Relaxed structures: KNbO3

In KNbO3, every K atom was replaced by Li or Rb. Each began in the structure of KNbO3, and the atoms and the lattice relaxed within its symmetry.

RbNbO3 (P4mm), relaxed in PBEsol (Quantum ESPRESSO) (doubtful: the cells may differ in a second way, such as a distortion that only some of them made, so their differences needn't come from the stated change):
{"group": "P4mm", "cell": {"a": 3.828, "c": 5.432}, "sites": [["Nb", "1a", 0, 0, 0.9444], ["O", "1a", 0, 0, 0.6165], ["O", "2c", 0, 0.5, 0.0341], ["Rb", "1b", 0.5, 0.5, 0.436]]}
